Crystal record: Al2AsPO8 (I-4)

Al2AsPO8 was derived from AlAsO4 (I-4) by replacing 50% of the As by P in an ordered pattern.

We optimised the atoms and lattice with plane-wave PBEsol in GPAW, keeping the symmetry. We then ran the hybrid HSE06@PBE (GPAW) and mBJ (VASP) on the result. For comparison we relaxed it with the machine-learned potential MACE-MPA-0+D3(BJ).

Computing times, on virtual CPUs of a shared server
Method | k-points | One run
PBEsol (GPAW) | 3×3×3 | 6.5 min on 4 CPUs
mBJ (VASP) | 3×3×3 | not given
HSE06@PBE (GPAW) | 2×2×2 | 4.4 min on 6 CPUs
MACE-MPA-0+D3(BJ) | n/a | under 1 s on 1 CPU
One run is the wall time to compute the 24-atom cell from scratch, at fixed geometry with those k-points, plus any analysis of its bands, orbitals and charges, which differs between methods.

The formation energy's elemental references include orthorhombic P.

Tetragonal, I-4 (No. 82), with a = 7.154 Å, c = 14.991 Å
O 8g (0.164, 0.068, 0.5587), 8g (0.447, 0.171, 0.1920), 8g (0.193, 0.046, 0.0625), 8g (0.061, 0.314, 0.1863)
Al 8g (0.260, 0.244, 0.1249)
P 2b (0, 0, 1/2), 2d (1/2, 0, 1/4)
As 2a (0, 0, 0), 2c (0, 1/2, 1/4)

Al has 4 O at 1.76 Å; As has 4 O at 1.70 Å; P has 4 O at 1.54 to 1.55 Å.

Property | Method and value
Band gap (eV) | PBEsol gives 4.69, HSE06@PBE gives 6.64, mBJ gives 7.30
Formation energy (eV/atom) | PBEsol gives −2.285, MACE-MPA-0+D3(BJ) gives −2.483
Volume per atom (Å³) | PBEsol gives 15.99, MACE-MPA-0+D3(BJ) gives 15.92
Bulk modulus (GPa) | MACE-MPA-0+D3(BJ) gives 19
Harmonic-mean electron mass (m_e) | PBEsol gives 0.694

In PBEsol the gap is direct in this ordered cell; the valence edge is mainly O p; the conduction edge is mainly O s, O p and As s.

At 0 K, MACE-MPA-0+D3(BJ) finds no imaginary vibration at the zone centre.